Monoclinic YBiBr6 from first principles

YBiBr6 was modelled from InBr3 (C2/m) by replacing 50% of the In by Y in an ordered pattern, then replacing In by Bi.

We optimised the atoms and lattice with plane-wave HSE06+D3 in VASP, keeping the symmetry. For comparison we relaxed it with r2SCAN+D3(BJ) (our DFT code) and the machine-learned potential PET-OMAD-S+D3(BJ).

Computing times, on virtual CPUs of a shared AMD EPYC server
Method | k-points | One run
HSE06+D3 (VASP) | 2×2×2 | not given
r2SCAN+D3(BJ) (our DFT code) | 4×4×4 | 88 s on 1 CPU
r2SCAN+D3(BJ)-ATM (our DFT code) | 4×4×4 | 97 s on 2 CPUs
DD-PBE0 (our DFT code) | 2×2×2 | 45 s on 1 CPU
PET-OMAD-S+D3(BJ) | n/a | under 1 s on 1 CPU
One run is the wall time to compute the 8-atom cell from scratch, at fixed geometry with those k-points, plus any analysis of its bands, orbitals and charges, which differs between methods. One run of DD-PBE0 (our DFT code) leaves out the run for its permittivity. Semilocal runs correct the energies, forces and stresses of HSE06+D3 (VASP) for a coarse k-mesh, and a single run's time leaves them out.

Spin-orbit coupling is left out of the properties listed below, though the crystal holds Bi. The formation energy's elemental references include the Br2 molecule. HSE06+D3 (VASP): In tests on layered crystals, this functional mostly had a layer's own lattice within 1%, but put the layers 2 to 3% too far apart. The HSE06+D3 k-mesh is coarse, which can put its gap about 0.1 eV off.

Band gap (eV): HSE06+D3 gives 4.52, r2SCAN+D3(BJ) gives 3.95
Formation energy (eV/atom): r2SCAN+D3(BJ) gives −1.702, PET-OMAD-S+D3(BJ) gives −1.571
Volume per atom (Å³): HSE06+D3 gives 36.97, r2SCAN+D3(BJ) gives 35.34, PET-OMAD-S+D3(BJ) gives 31.98
Bulk modulus (GPa): PET-OMAD-S+D3(BJ) gives 13
Harmonic-mean hole mass (m_e): r2SCAN+D3(BJ) gives 1.63
Shear modulus (GPa): PET-OMAD-S+D3(BJ) gives 7

In HSE06+D3 the gap is nearly direct; the conduction edge is mainly Bi p and Br p.

At 0 K, HSE06+D3 finds no imaginary vibration at the zone centre.

The crystal is monoclinic (C2). Its primitive cell in extended XYZ format, in Å:
8
Lattice="3.6016 -6.2307 -0.0065 3.6016 6.2307 -0.0065 -2.3521 0 6.5948" pbc="T T T"
Br 1.043 0.048 1.624
Br 3.809 0.048 4.958
Br -0.055 2.164 5.001
Br 4.83 -2.213 1.587
Br 4.906 2.164 1.581
Br 0.021 -2.213 4.994
Y 3.602 -4.156 -0.007
Bi 3.602 4.158 -0.007